Relaxed structures: Rb2SrCdAs2

In Rb2SrCdAs2, one Cd atom in 4 was replaced by Li, Ga or In. All runs used one cell of 24 atoms, in which the atoms and the lattice relaxed.

Rb2SrCdAs2 (P-4m2), relaxed in r2SCAN+D3(BJ):
{"group": "P-4m2", "cell": {"a": 4.919, "c": 8.129}, "sites": [["As", "2g", 0, 0.5, 0.7959], ["Cd", "1b", 0.5, 0.5, 0], ["Rb", "2g", 0, 0.5, 0.3618], ["Sr", "1a", 0, 0, 0]]}

Li substituting for Cd in Rb2SrCdAs2 (P-4m2), 1 in 4, spin-polarized, relaxed in r2SCAN:
{"group": "I-4m2", "cell": {"a": 9.993, "c": 16.333}, "sites": [["As", "8i", 0, 0.2476, 0.6024], ["As", "8i", 0, 0.2588, 0.0988], ["Cd", "2b", 0, 0, 0.5], ["Cd", "4f", 0, 0.5, 0.0048], ["Li", "2a", 0, 0, 0], ["Rb", "8i", 0, 0.2494, 0.3172], ["Rb", "8i", 0, 0.251, 0.8219], ["Sr", "8g", 0.2474, 0.2474, 0.5]]}

Li substituting for Cd in Rb2SrCdAs2 (P-4m2), 1 in 4, spin-polarized, relaxed in PBEsol:
{"group": "I-4m2", "cell": {"a": 9.833, "c": 16.232}, "sites": [["As", "8i", 0, 0.249, 0.6021], ["As", "8i", 0, 0.2589, 0.101], ["Cd", "2b", 0, 0, 0.5], ["Cd", "4f", 0, 0.5, 0.0043], ["Li", "2a", 0, 0, 0], ["Rb", "8i", 0, 0.2492, 0.8213], ["Rb", "8i", 0, 0.2515, 0.3182], ["Sr", "8g", 0.2493, 0.2493, 0.5]]}

Li substituting for Cd in Rb2SrCdAs2 (P-4m2), 1 in 4, spin-polarized, relaxed in r2SCAN+D3(BJ):
{"group": "I-4m2", "cell": {"a": 9.901, "c": 16.193}, "sites": [["As", "8i", 0, 0.2483, 0.6032], ["As", "8i", 0, 0.2579, 0.1002], ["Cd", "2b", 0, 0, 0.5], ["Cd", "4f", 0, 0.5, 0.0042], ["Li", "2a", 0, 0, 0], ["Rb", "8i", 0, 0.2497, 0.3171], ["Rb", "8i", 0, 0.25, 0.8213], ["Sr", "8g", 0.248, 0.248, 0.5]]}

Ga substituting for Cd in Rb2SrCdAs2 (P-4m2), 1 in 4, relaxed in r2SCAN:
{"group": "I-4m2", "cell": {"a": 9.94, "c": 16.413}, "sites": [["As", "8i", 0, 0.2441, 0.0992], ["As", "8i", 0, 0.2497, 0.6008], ["Cd", "2b", 0, 0, 0.5], ["Cd", "4f", 0, 0.5, 0.0019], ["Ga", "2a", 0, 0, 0], ["Rb", "8i", 0, 0.2475, 0.319], ["Rb", "8i", 0, 0.2511, 0.8204], ["Sr", "8g", 0.2499, 0.2499, 0.5]]}

Ga substituting for Cd in Rb2SrCdAs2 (P-4m2), 1 in 4, relaxed in PBEsol:
{"group": "I-4m2", "cell": {"a": 9.815, "c": 16.249}, "sites": [["As", "8i", 0, 0.24, 0.099], ["As", "8i", 0, 0.2498, 0.6015], ["Cd", "2b", 0, 0, 0.5], ["Cd", "4f", 0, 0.5, 0.0008], ["Ga", "2a", 0, 0, 0], ["Rb", "8i", 0, 0.2474, 0.3194], ["Rb", "8i", 0, 0.2519, 0.8205], ["Sr", "8g", 0.2495, 0.2495, 0.5]]}

Ga substituting for Cd in Rb2SrCdAs2 (P-4m2), 1 in 4, relaxed in r2SCAN+D3(BJ):
{"group": "I-4m2", "cell": {"a": 9.86, "c": 16.252}, "sites": [["As", "8i", 0, 0.245, 0.1004], ["As", "8i", 0, 0.2498, 0.6017], ["Cd", "2b", 0, 0, 0.5], ["Cd", "4f", 0, 0.5, 0.0021], ["Ga", "2a", 0, 0, 0], ["Rb", "8i", 0, 0.2478, 0.3186], ["Rb", "8i", 0, 0.2512, 0.8198], ["Sr", "8g", 0.25, 0.25, 0]]}

In substituting for Cd in Rb2SrCdAs2 (P-4m2), 1 in 4, relaxed in r2SCAN:
{"group": "I-4m2", "cell": {"a": 9.991, "c": 16.453}, "sites": [["As", "8i", 0, 0.2497, 0.6011], ["As", "8i", 0, 0.2509, 0.0993], ["Cd", "2b", 0, 0, 0.5], ["Cd", "4f", 0, 0.5, 0.0009], ["In", "2a", 0, 0, 0], ["Rb", "8i", 0, 0.2475, 0.3187], ["Rb", "8i", 0, 0.2531, 0.8197], ["Sr", "8g", 0.2482, 0.2482, 0.5]]}

In substituting for Cd in Rb2SrCdAs2 (P-4m2), 1 in 4, relaxed in PBEsol:
{"group": "I-4m2", "cell": {"a": 9.861, "c": 16.293}, "sites": [["As", "8i", 0, 0.2497, 0.6017], ["As", "8i", 0, 0.2504, 0.0997], ["Cd", "2b", 0, 0, 0.5], ["Cd", "4f", 0, 0.5, 0.0004], ["In", "2a", 0, 0, 0], ["Rb", "8i", 0, 0.2476, 0.3191], ["Rb", "8i", 0, 0.2531, 0.82], ["Sr", "8g", 0.2481, 0.2481, 0.5]]}

In substituting for Cd in Rb2SrCdAs2 (P-4m2), 1 in 4, relaxed in r2SCAN+D3(BJ):
{"group": "I-4m2", "cell": {"a": 9.911, "c": 16.289}, "sites": [["As", "8i", 0, 0.2498, 0.6021], ["As", "8i", 0, 0.2516, 0.1005], ["Cd", "2b", 0, 0, 0.5], ["Cd", "4f", 0, 0.5, 0.0009], ["In", "2a", 0, 0, 0], ["Rb", "8i", 0, 0.2478, 0.3183], ["Rb", "8i", 0, 0.2528, 0.8191], ["Sr", "8g", 0.2483, 0.2483, 0.5]]}
